Relaxed structures: TiHfCN

A uniaxial stress strained TiHfCN along [0001]. Positive strain is tensile. The atoms and the rest of the lattice relaxed, so that the only stress is the imposed one.

TiHfCN (R3m), +1.2% uniaxial strain along [0001], relaxed in PBE (VASP):
{"group": "R3m", "cell": {"a": 3.146, "c": 15.585}, "sites": [["C", "3a", 0, 0, 0.246], ["Hf", "3a", 0, 0, 0.9995], ["N", "3a", 0, 0, 0.7527], ["Ti", "3a", 0, 0, 0.5019]]}

TiHfCN (R3m), +2.4% uniaxial strain along [0001], relaxed in PBE (VASP):
{"group": "R3m", "cell": {"a": 3.139, "c": 15.77}, "sites": [["C", "3a", 0, 0, 0.754], ["Hf", "3a", 0, 0, 0.0006], ["N", "3a", 0, 0, 0.2474], ["Ti", "3a", 0, 0, 0.4979]]}

TiHfCN (R3m), +3.6% uniaxial strain along [0001], relaxed in PBE (VASP):
{"group": "R3m", "cell": {"a": 3.132, "c": 15.954}, "sites": [["C", "3a", 0, 0, 0.246], ["Hf", "3a", 0, 0, 0.9993], ["N", "3a", 0, 0, 0.7525], ["Ti", "3a", 0, 0, 0.5022]]}

TiHfCN (R3m), +3.6% uniaxial strain along [0001], other dimensions held, relaxed in PBE (VASP):
{"group": "R3m", "cell": {"a": 3.154, "c": 15.954}, "sites": [["C", "3a", 0, 0, 0.2462], ["Hf", "3a", 0, 0, 0.9993], ["N", "3a", 0, 0, 0.7522], ["Ti", "3a", 0, 0, 0.5023]]}
